Relaxed structures: CaLa2Pt2

One point defect at a time was put into CaLa2Pt2: La vacancy; Pt vacancy; Pt interstitial. The perfect cell has 30 atoms. Its lattice was held, and the atoms relaxed.

CaLa2Pt2 (P4/mbm), relaxed in PBEsol:
{"group": "P4/mbm", "cell": {"a": 7.935, "c": 4.047}, "sites": [["Ca", "2a", 0, 0, 0], ["La", "4h", 0.1598, 0.6598, 0.5], ["Pt", "4g", 0.1374, 0.3626, 0]]}

A neutral La vacancy in CaLa2Pt2 (P4/mbm), 30-atom cell, relaxed in r2SCAN:
{"group": "Amm2", "cell": {"a": 12.321, "b": 11.37, "c": 11.37}, "sites": [["Ca", "4e", 0.5, 0.2495, 0.2496], ["Ca", "8f", 0.1561, 0.2329, 0.7443], ["La", "2a", 0, 0, 0.3882], ["La", "4c", 0.3245, 0, 0.3329], ["La", "4c", 0.3338, 0, 0.6541], ["La", "4d", 0, 0.1521, 0.0034], ["La", "8f", 0.3336, 0.1568, 0.0001], ["Pt", "2b", 0.5, 0, 0.1414], ["Pt", "2b", 0.5, 0, 0.8548], ["Pt", "4c", 0.1519, 0, 0.1523], ["Pt", "4c", 0.1756, 0, 0.8731], ["Pt", "4e", 0.5, 0.1354, 0.4993], ["Pt", "8f", 0.1763, 0.1537, 0.4871]]}

A neutral La vacancy in CaLa2Pt2 (P4/mbm), 30-atom cell, relaxed in PBEsol:
{"group": "Amm2", "cell": {"a": 12.14, "b": 11.222, "c": 11.222}, "sites": [["Ca", "4e", 0.5, 0.2499, 0.7499], ["Ca", "8f", 0.1559, 0.2336, 0.7445], ["La", "2a", 0, 0, 0.3807], ["La", "4c", 0.3264, 0, 0.3331], ["La", "4c", 0.3333, 0, 0.656], ["La", "4d", 0, 0.1538, 0.0026], ["La", "8f", 0.3333, 0.158, 0.0006], ["Pt", "2b", 0.5, 0, 0.1382], ["Pt", "2b", 0.5, 0, 0.8588], ["Pt", "4c", 0.1531, 0, 0.1491], ["Pt", "4c", 0.1741, 0, 0.8751], ["Pt", "4e", 0.5, 0.1338, 0.4995], ["Pt", "8f", 0.1767, 0.1484, 0.4878]]}

A neutral Pt vacancy in CaLa2Pt2 (P4/mbm), 30-atom cell, relaxed in r2SCAN:
{"group": "Amm2", "cell": {"a": 12.321, "b": 11.37, "c": 11.37}, "sites": [["Ca", "4d", 0, 0.247, 0.2473], ["Ca", "8f", 0.3334, 0.2491, 0.7518], ["La", "2b", 0.5, 0, 0.3407], ["La", "2b", 0.5, 0, 0.6617], ["La", "4c", 0.1671, 0, 0.3375], ["La", "4c", 0.1745, 0, 0.6493], ["La", "4e", 0.5, 0.1579, 0.002], ["La", "8f", 0.1698, 0.1614, 0.0022], ["Pt", "2a", 0, 0, 0.1346], ["Pt", "4c", 0.3271, 0, 0.8608], ["Pt", "4c", 0.3329, 0, 0.1413], ["Pt", "4d", 0, 0.1425, 0.5011], ["Pt", "8f", 0.3343, 0.1398, 0.5013]]}

A neutral Pt vacancy in CaLa2Pt2 (P4/mbm), 30-atom cell, relaxed in PBEsol:
{"group": "Amm2", "cell": {"a": 12.14, "b": 11.222, "c": 11.222}, "sites": [["Ca", "4d", 0, 0.2476, 0.2478], ["Ca", "8f", 0.3335, 0.2494, 0.7515], ["La", "2b", 0.5, 0, 0.3402], ["La", "2b", 0.5, 0, 0.6621], ["La", "4c", 0.1669, 0, 0.3376], ["La", "4c", 0.1735, 0, 0.6516], ["La", "4e", 0.5, 0.1588, 0.0014], ["La", "8f", 0.1693, 0.1617, 0.0023], ["Pt", "2a", 0, 0, 0.1328], ["Pt", "4c", 0.3277, 0, 0.8632], ["Pt", "4c", 0.333, 0, 0.1384], ["Pt", "4d", 0, 0.1397, 0.5011], ["Pt", "8f", 0.3338, 0.1375, 0.501]]}

A neutral Pt interstitial in CaLa2Pt2 (P4/mbm), 30-atom cell, relaxed in r2SCAN:
{"group": "P4/m", "cell": {"a": 8.04, "c": 12.321}, "sites": [["Ca", "1b", 0, 0, 0.5], ["Ca", "1d", 0.5, 0.5, 0.5], ["Ca", "2g", 0, 0, 0.2098], ["Ca", "2h", 0.5, 0.5, 0.1613], ["La", "4j", 0.1546, 0.3278, 0], ["La", "8l", 0.1694, 0.3546, 0.3351], ["Pt", "1a", 0, 0, 0], ["Pt", "4k", 0.1391, 0.6444, 0.5], ["Pt", "8l", 0.1382, 0.6354, 0.172]]}

A neutral Pt interstitial in CaLa2Pt2 (P4/mbm), 30-atom cell, relaxed in PBEsol:
31
Lattice="7.9349 0 0 0 7.9349 0 0 0 12.1399" pbc="T T T"
Ca 0.012 7.9 0.063
La 2.746 1.325 2.023
La 6.587 2.699 2.023
Pt 3.98 3.932 2.023
La 1.373 5.167 2.023
La 5.214 6.539 2.023
Ca 0.012 7.9 3.983
Pt 5.059 1.035 4.106
Pt 1.082 2.854 4.106
Pt 6.878 5.012 4.106
Pt 2.901 6.831 4.106
Ca 3.98 3.933 4.589
La 2.634 1.127 6.092
La 6.786 2.587 6.092
La 1.174 5.279 6.092
La 5.326 6.739 6.092
Pt 5.059 1.095 8.093
Pt 1.142 2.854 8.093
Ca 3.98 3.933 8.093
Pt 6.818 5.012 8.093
Pt 2.901 6.771 8.093
Ca 0.013 7.9 8.093
La 2.634 1.127 10.095
La 6.786 2.587 10.095
La 1.174 5.279 10.095
La 5.326 6.739 10.095
Ca 3.98 3.933 11.597
Pt 5.059 1.035 12.081
Pt 1.082 2.854 12.08
Pt 6.878 5.012 12.08
Pt 2.901 6.831 12.08
